Tetragonal BaMgSF2 from first principles

This crystal was built from SrMgSF2 (P4mm) by replacing Sr by Ba.

The geometry is from r2SCAN (VASP, 520 eV cutoff) under symmetry constraints. Single-point runs followed with the hybrid HSE06 (VASP).

Computing times, on virtual CPUs of a shared Intel Xeon server
Method | k-points | One run
r2SCAN (VASP) | 6×6×5 | not given
MS2 (GPAW) | 6×6×5 | 73 s on 2 CPUs
mTASK (VASP) | 6×6×5 | not given
HSE06 (VASP) | 4×4×3 | not given
MN12-SX (VASP) | 4×4×3 | not given
HSE06+BSE (VASP) | 10×10×7 | not given
One run is the wall time to compute the 5-atom cell from scratch, at fixed geometry with those k-points, plus any analysis of its bands, orbitals and charges, which differs between methods. The time of a method with +BSE in its name includes its semilocal bands and screening, but not the run whose gap it borrows.

The formation energy's elemental references include the S8 molecule. For the thermal conductivity, force constants were fitted to randomly displaced supercells, with k-meshes of their own, for the phonons' Boltzmann equation with three-phonon, four-phonon and isotope scattering. The crystal is perfect, ordered and at its 0 K volume, and conduction and scattering by electrons are left out. With r2SCAN or PBEsol, half of about 90 measured crystals came within a fifth and nine in ten within a factor of 2, not counting the softest and most anharmonic, for which no value is given. Heat that tunnels between modes is added, by Wigner's formula. Where no program gave Born charges under r2SCAN, PBEsol's were used, which in eleven tests changed a value by up to 4%. Where vibrations are sensitive to thermal motion, as here, PBEsol has typically come out a sixth too low. A random alloy can conduct several times less than an ordered one, and tens of times less if its masses differ widely. A learned potential lacks long-range dipole forces, and is typically 10 to 25% from DFT.

The crystal is tetragonal, P4mm (No. 99), with a = 4.228 Å, c = 5.161 Å. Its sites are F 2c (0, 1/2, 0.333); Mg 1b (1/2, 1/2, 0.373); S 1b (1/2, 1/2, 0.848); Ba 1a (0, 0, 0.976).

Band gap (eV): r2SCAN gives 3.84, HSE06 gives 4.48
Formation energy (eV/atom): r2SCAN gives −3.177
Volume per atom (Å³): r2SCAN gives 18.45
Mean lattice thermal conductivity at 300 K (W/(m K)): r2SCAN gives 3.05

In r2SCAN the gap is direct; the valence edge is mainly S p; the conduction edge is mainly Mg s and F s. Excitons were added by the Bethe-Salpeter equation (HSE06+BSE, in VASP), on PBEsol bands moved rigidly to the gap of HSE06. In tests, such excitons' binding energies lay up to 35% above those of published calculations. The ions are held still. In a polar crystal their screening weakens the real binding, at times severalfold if it is well under 1 eV. The equation's k-mesh and limited bands can put its refractive index 5% off, or 10% near the absorption edge. HSE06's gap is often 1 to 3 eV too narrow in a wide-gap crystal, and about 1 eV in a thin film, which puts the excitons too low by as much, and an index up to 15% too high. In HSE06+BSE, the lowest direct exciton's binding energy is 0.44 eV, the lowest bright exciton's energy is 4.04 eV and the mean refractive index at 589 nm is 2.00. The binding energy counts from the smallest direct gap, and that exciton is bright.

At 0 K, r2SCAN finds no imaginary vibration at the zone centre.